Relaxed structures: MgBe2P2

In MgBe2P2, every P atom was replaced by N or As. Each began in the structure of MgBe2P2, and the atoms and the lattice relaxed within its symmetry.

MgBe2N2 (P-3m1), relaxed in LDA (VASP):
{"group": "P-3m1", "cell": {"a": 2.913, "c": 5.015}, "sites": [["Be", "2d", "1/3", "2/3", 0.6286], ["Mg", "1a", 0, 0, 0], ["N", "2d", "1/3", "2/3", 0.277]]}

MgBe2As2 (P-3m1), relaxed in LDA (VASP):
{"group": "P-3m1", "cell": {"a": 3.737, "c": 6.341}, "sites": [["As", "2d", "1/3", "2/3", 0.2627], ["Be", "2d", "1/3", "2/3", 0.6247], ["Mg", "1a", 0, 0, 0]]}

MgBe2As2 (P-3m1), held on the lattice of MgBe2P2, relaxed in LDA (VASP):
{"group": "P-3m1", "cell": {"a": 3.601, "c": 6.13}, "sites": [["As", "2d", "1/3", "2/3", 0.259], ["Be", "2d", "1/3", "2/3", 0.6229], ["Mg", "1a", 0, 0, 0]]}
